Relaxed structures: ZrTaC2

One point defect at a time was put into ZrTaC2: C vacancy; Ta vacancy; Zr-on-Ta antisite. The perfect cell has 28 atoms. Its lattice was held, and the atoms relaxed.

A neutral Zr-on-Ta antisite in ZrTaC2 (R-3m), 28-atom cell, relaxed in PBE (VASP):
{"group": "R-3", "cell": {"a": 8.562, "c": 15.942}, "sites": [["C", "6c", 0, 0, 0.2455], ["C", "18f", 0.0473, 0.8097, 0.9123], ["C", "18f", 0.0494, 0.8053, 0.4199], ["Ta", "18f", 0.047, 0.8095, 0.1668], ["Zr", "3a", 0, 0, 0], ["Zr", "3b", 0, 0, 0.5], ["Zr", "18f", 0.0493, 0.811, 0.6664]]}
